Crystal record: V2WNb2 (R-3m)

This crystal was modelled from V2WMo2 (R-3m) by replacing Mo by Nb.

How was it computed?
r2SCAN: meta-GGA DFT (our DFT code), gave the structure
PBEsol: plane-wave DFT (our DFT code), relaxed for itself

Computing times, on virtual CPUs of a shared Intel Xeon server
Method | k-points | One run
r2SCAN (our DFT code) | 11×11×11 | 2 min on 1 CPU
PBEsol (our DFT code) | 11×11×11 | 77 s on 1 CPU
OFR2 (VASP) | 11×11×11 | not given
SCAN (VASP) | 11×11×11 | not given
HSE06 (our DFT code) | 9×9×9 | 75 s on 6 CPUs
One run is the wall time to compute the 5-atom cell from scratch, at fixed geometry with those k-points, plus any analysis of its bands, orbitals and charges, which differs between methods.

The plasma energy is the unscreened one, from the bands' slopes on the Fermi surface, which was sampled on a fine grid of its own, and not on the k-mesh. It is not the plasmon's energy, which is shifted by transitions between bands. Among metals that have been measured, Drude fits to optical data mostly come within 10% of such values for simple and noble metals. They are up to about 40% lower for transition metals and their compounds, and lower still for strongly correlated ones. The mean over directions is a root mean square. Spin-orbit coupling can matter with W: in tests on metals with 5d elements, it lowered the plasma energy by 5% typically and 17% at most. The resistivity is only the part that phonons cause in a perfect, ordered crystal, by the Boltzmann equation with harmonic phonons and no thermal expansion. In tests, half of 74 compounds measured 1.1 to 2 times r2SCAN's value, or 1.2 to 2.1 times PBEsol's, in part from their defects. A quarter measured more, carbides often several times as much, and a few about a third less than was computed. Spin-orbit coupling is left out, and can matter with W: in tests with Ta, W, Re, Ir and Pt, leaving it out put the resistivity 4 to 36% low. With a mean free path under about 3 nm a real metal's resistivity begins to saturate. That is left out, and may be why PBEsol puts titanium's and vanadium's about 25% high. Vanadium's is 60% high in r2SCAN, which makes its coupling too strong. The mean over directions is the inverse of the mean conductivity, and is near a polycrystal's value.

Where are the atoms?
The crystal is trigonal (R-3m). Its primitive cell in extended XYZ format, in Å:
5
Lattice="2.2161 1.2794 4.5908 -2.2161 1.2794 4.5908 0 -2.5589 4.5908" pbc="T T T"
V 0 0 5.475
V 0 0 8.298
Nb 0 0 2.782
Nb 0 0 10.99
W 0 0 0

What does the calculation predict?
Formation energy (eV/atom): r2SCAN gives 0.021, PBEsol gives 0.015
Volume per atom (Å³): r2SCAN gives 15.62, PBEsol gives 15.27
Resistivity from phonons at 300 K (mean over directions), in μΩ cm: r2SCAN gives 27.9, PBEsol gives 22.3
Drude plasma energy (mean over directions), in eV: r2SCAN gives 6.08, PBEsol gives 6.26

It has no band gap in r2SCAN, and the states at the Fermi level are mainly V d and Nb d. It has none in HSE06 either.

What is known of its stability?
At 0 K, r2SCAN finds no imaginary vibration in a supercell of 320 atoms. In r2SCAN it is unstable against its elements.